Computed properties of Ba4F4BrClI2 (I4mm)

This crystal was derived from Ba2F2BrI (P4mm) by replacing 50% of the Br by Cl in an ordered pattern.

Method
We optimised the atoms and lattice with plane-wave PBEsol, keeping the symmetry. We then ran the hybrid HSEsol on the result. For comparison we relaxed it with the machine-learned potential SevenNet-l3i5.

Computing times, on virtual CPUs of a shared Intel Xeon (Granite Rapids) server
Method | k-points | One run
PBEsol | 4×4×4 | 30 s on 1 CPU
r2SCAN | 4×4×4 | 59 s on 1 CPU
HSEsol | 3×3×3 | 7 min on 1 CPU
SevenNet-l3i5 | n/a | under 1 s on 1 CPU
One run is the wall time to compute the 12-atom cell from scratch, at fixed geometry with those k-points, plus any analysis of its bands, orbitals and charges, which differs between methods.

Spin-orbit coupling is left out of the properties listed below, though the crystal holds I. The formation energy's elemental references include the Br2 molecule and the I2 molecule.

Properties
Property | Method and value
Band gap (eV) | PBEsol gives 4.26, HSEsol gives 5.34
Formation energy (eV/atom) | PBEsol gives −3.137, SevenNet-l3i5 gives −3.104
Volume per atom (Å³) | PBEsol gives 26.36, SevenNet-l3i5 gives 28.77
Mean static permittivity | PBEsol gives 9.4
Bulk modulus (GPa) | PBEsol gives 30, SevenNet-l3i5 gives 23
Harmonic-mean electron mass (m_e) | PBEsol gives 0.506

In PBEsol the gap is direct in this ordered cell.

Stability
At 0 K, PBEsol finds no imaginary vibration at the zone centre.

Structure
data_Ba4F4BrClI2
_symmetry_space_group_name_H-M 'I4mm'
_symmetry_Int_Tables_number 107
_cell_length_a 6.297
_cell_length_b 6.297
_cell_length_c 15.951
_cell_angle_alpha 90
_cell_angle_beta 90
_cell_angle_gamma 90
loop_
_atom_site_label
_atom_site_fract_x
_atom_site_fract_y
_atom_site_fract_z
F1 0.2519 0.2519 0.0031
Cl1 0 0 0.1524
Br1 0 0 0.6682
I1 0 0.5 0.3187
Ba1 0 0 0.4175
Ba2 0 0 0.92
Ba3 0 0.5 0.096